Relaxed structures: TiPdSi2

The amount of Ga in TiPdSi2 was varied, by putting it in place of one Pd atom in cells of 32 and 16 atoms. In each cell the atoms and the lattice relaxed.

TiPdSi2 (P4/mmm), relaxed in PBEsol (VASP):
{"group": "P4/mmm", "cell": {"a": 3.974, "c": 3.502}, "sites": [["Pd", "1d", 0.5, 0.5, 0.5], ["Si", "2f", 0, 0.5, 0], ["Ti", "1b", 0, 0, 0.5]]}

Ga substituting for Pd in TiPdSi2 (P4/mmm), 12.5% Ga, relaxed in PBEsol (VASP):
{"group": "Fmmm", "cell": {"a": 8.146, "b": 14.183, "c": 15.405}, "sites": [["Ga", "4b", 0, 0, 0.5], ["Pd", "4a", 0, 0, 0], ["Pd", "8c", 0, 0.25, 0.25], ["Pd", "8h", 0, 0.2484, 0.5], ["Pd", "8i", 0, 0, 0.2397], ["Si", "16k", 0.25, 0.1219, 0.25], ["Si", "16m", 0, 0.123, 0.1242], ["Si", "16m", 0, 0.1306, 0.3699], ["Si", "16o", 0.2331, 0.1291, 0], ["Ti", "16j", 0.25, 0.25, 0.1268], ["Ti", "16n", 0.2285, 0, 0.3811]]}

Ga substituting for Pd in TiPdSi2 (P4/mmm), 25% Ga, relaxed in PBEsol (VASP):
{"group": "Immm", "cell": {"a": 7.1, "b": 7.899, "c": 7.946}, "sites": [["Ga", "2a", 0, 0, 0], ["Pd", "2b", 0, 0.5, 0.5], ["Pd", "2c", 0, 0, 0.5], ["Pd", "2d", 0, 0.5, 0], ["Si", "8m", 0.232, 0.5, 0.243], ["Si", "8n", 0.2318, 0.2435, 0.5], ["Ti", "8l", 0, 0.2303, 0.2303]]}

Ga substituting for Pd in TiPdSi2 (P4/mmm), 25% Ga, relaxed in r2SCAN (VASP) (doubtful: this method may have relaxed the cell to another structure than the given one):
{"group": "Immm", "cell": {"a": 7.173, "b": 7.741, "c": 8.158}, "sites": [["Ga", "2a", 0, 0, 0], ["Pd", "2b", 0, 0.5, 0.5], ["Pd", "2c", 0, 0, 0.5], ["Pd", "2d", 0, 0.5, 0], ["Si", "8m", 0.2351, 0.5, 0.2384], ["Si", "8n", 0.2324, 0.2445, 0.5], ["Ti", "8l", 0, 0.232, 0.2311]]}
